Relaxed structures: PbSnSSe

In PbSnSSe, a fraction x of the Se atoms was replaced by Te. Every composition used one cell of 16 atoms with 4 of these sites, and the atoms and the lattice relaxed.

Pb2Sn2S2TeSe (Pm), relaxed in PBEsol (GPAW):
{"group": "Pm", "cell": {"a": 7.35, "b": 4.242, "c": 7.356, "beta": 109.64}, "sites": [["Pb", "1a", 0.0021, 0, 0.0202], ["Pb", "1b", 0.5092, 0.5, 0.0247], ["S", "1a", 0.7541, 0, 0.2589], ["S", "1b", 0.2552, 0.5, 0.2515], ["Se", "1b", 0.7487, 0.5, 0.7353], ["Sn", "1a", 0.5041, 0, 0.4869], ["Sn", "1b", 0.979, 0.5, 0.4826], ["Te", "1a", 0.2477, 0, 0.74]]}
